Crystal record: Ag2Cu3CoSn2 (Pm)

The starting structure is that of Cu3Sn (Pmmn), with 1/6 of the Cu replaced by Co and 1/3 of the Cu replaced by Ag in one ordered arrangement.

r2SCAN: meta-GGA DFT (VASP), gave the structure
PBEsol: plane-wave DFT (VASP), relaxed for itself
PET-OMat-S: machine-learned potential, relaxed for itself

Computing times, on virtual CPUs of a shared Intel Xeon server
Method | k-points | One run
r2SCAN (VASP) | 9×9×7 | not given
r2SCAN (GPAW) | 9×9×7 | 6.7 min on 8 CPUs
PBEsol (VASP) | 9×9×7 | not given
MS1 (VASP) | 9×9×7 | not given
PET-OMat-S | n/a | under 1 s on 1 CPU
One run is the wall time to compute the 8-atom cell from scratch, at fixed geometry with those k-points, plus any analysis of its bands, orbitals and charges, which differs between methods.

The properties listed below are for a state with no moment on Co. The density of states is a broadened average over interpolated bands, and can be 20% or more from the value at the Fermi level itself.

The crystal is monoclinic (Pm). Its primitive cell in POSCAR format:
Ag2Cu3CoSn2
1.0
4.6563 0 0.0302
0 4.4116 0
0.0335 0 5.9771
Co Cu Ag Sn
1 3 2 2
Direct
0.8145 0 0.7369
0.1983 0.5 0.2699
0.1599 0.5 0.726
0.3126 0 0.5115
0.697 0.5 0.0044
0.8431 0 0.2643
0.6732 0.5 0.5227
0.3015 0 0.9642

Property | Method and value
Formation energy (eV/atom) | r2SCAN gives 0.173, PBEsol gives 0.068, PET-OMat-S gives 0.094
Volume per atom (Å³) | r2SCAN gives 15.35, PBEsol gives 14.98, PET-OMat-S gives 15.80
Bulk modulus (GPa) | PET-OMat-S gives 97
Density of states at E_F (states/eV per atom) | r2SCAN gives 0.49, PBEsol gives 0.52

It has no band gap in r2SCAN.

At 0 K, PET-OMat-S finds no imaginary vibration in a supercell of 64 atoms. In r2SCAN it is unstable against its elements.